Y5Co4Si6 (Immm)

The starting structure is that of Sc5Pd4Si6 (Immm), with Pd replaced by Co, and Sc replaced by Y.

Method
VASP relaxed the atoms and the lattice in PBE, with PBE PAW potentials (Si, Co, Y_sv), a 520 eV cutoff, Gaussian smearing of 0.1 eV and 7×7×7 k-points along the computed cell's own vectors. The spins are collinear and spin–orbit coupling is left out, so no moment has an orbital part. An atom's moment is the part within a sphere round it, so the atoms' moments needn't add up to the cell's.

Computing times, on virtual CPUs of a shared server
Method | k-points | Work | Runs | Total CPU time
PBE (VASP) | 7×7×7 | 1 cell of 15 atoms, relaxed | 4 | 4.6 h
A total includes any relaxation, mostly from another method's geometry, and further runs for band edges, spin states, other properties or references, whose cells and meshes can differ.

The PBE formation energy is against the pure elements, each relaxed by the same method, and has no fitted corrections. In a test on known compounds, such values lay typically 0.05 eV per atom from measured enthalpies, and over 0.18 in one case of ten. It doesn't show whether the crystal is stable against other compounds.

Results
Net spin moment of the 15-atom cell: PBE gives 0.00 μB
Formation energy: PBE gives −0.728 eV/atom
Volume: PBE gives 17.60 Å³ per atom

In PBE the state given has no atom with a moment of 0.1 μB or more, and no gap or one of under 0.1 eV. Its spins started with sizes of 2.5 μB on Co. The crystal was first relaxed from a start with parallel spins, and two other patterns of signs were then tried at that geometry. Both ended with much the same moments as the first. An order that wasn't tried may lie lower. The relaxation kept the symmetry of the atoms and their starting spins. Any distortions of under 0.02 Å were then averaged out.

Structure
The crystal is orthorhombic, Immm (No. 71), with a = 4.066 Å, b = 9.387 Å, c = 13.837 Å. These and the sites are of the conventional cell, and the computed one has 15 atoms.

Element | Site | Position | Spin moment in PBE (μB)
Si | 8l | 0, 0.3520, 0.3360 | 0.00
Si | 4j | 0, 1/2, 0.0895 | 0.00
Co | 8l | 0, 0.2689, 0.1728 | 0.00
Y | 2a | 0, 0, 0 | 0.00
Y | 4i | 0, 0, 0.2737 | 0.00
Y | 4h | 0, 0.1784, 1/2 | 0.00